Computed properties of Nb2W2SSe7 (Pm)

The starting structure is that of WSe2 (P6_3/mmc), with 1/8 of the Se replaced by S and 1/2 of the W replaced by Nb in one ordered arrangement.

We optimised the atoms and lattice with plane-wave PBE+D3(BJ) in VASP, keeping the symmetry. We then ran r2SCAN+rVV10 (VASP) on the result.

Computing times, on virtual CPUs of a shared server
Method | k-points | One run
PBE+D3(BJ) (VASP) | 6×10×3 | 3.4 min on 8 CPUs
r2SCAN+rVV10 (VASP) | 6×10×3 | 6.4 min on 16 CPUs
One run is the wall time to compute the 12-atom cell from scratch, at fixed geometry with those k-points, plus any analysis of its bands, orbitals and charges, which differs between methods.

The density of states is a broadened average over interpolated bands, and can be 20% or more from the value at the Fermi level itself. The formation energy's elemental references include the S8 molecule. The k-mesh alone can make changes of about 3% in the density of states, so its trend here is hardly resolved.

Method | Formation energy (eV/atom) | Volume per atom (Å³) | Density of states within 0.4 eV of E_F (states/eV per atom)
PBE+D3(BJ) | −0.742 | 20.16 | 0.45
r2SCAN+rVV10 | n/a | n/a | 0.41

It has no band gap in PBE+D3(BJ), and the states at the Fermi level are mainly Nb d and W d. The tight-binding model GFN1-xTB has no result, as it relaxes the crystal to another structure.

data_Nb2W2SSe7
_symmetry_space_group_name_H-M 'Pm'
_symmetry_Int_Tables_number 6
_cell_length_a 5.777
_cell_length_b 3.339
_cell_length_c 12.543
_cell_angle_alpha 90
_cell_angle_beta 90.21
_cell_angle_gamma 90
loop_
_atom_site_label
_atom_site_fract_x
_atom_site_fract_y
_atom_site_fract_z
S1 0.1655 0 0.3768
Se1 0.3358 0.5 0.8862
Se2 0.3329 0.5 0.611
Se3 0.1646 0 0.115
Se4 0.8294 0 0.8801
Se5 0.6735 0.5 0.3853
Se6 0.828 0 0.6173
Se7 0.6704 0.5 0.1227
Nb1 0.1753 0 0.7489
Nb2 0.3234 0.5 0.2543
W1 0.655 0.5 0.7485
W2 0.8462 0 0.2539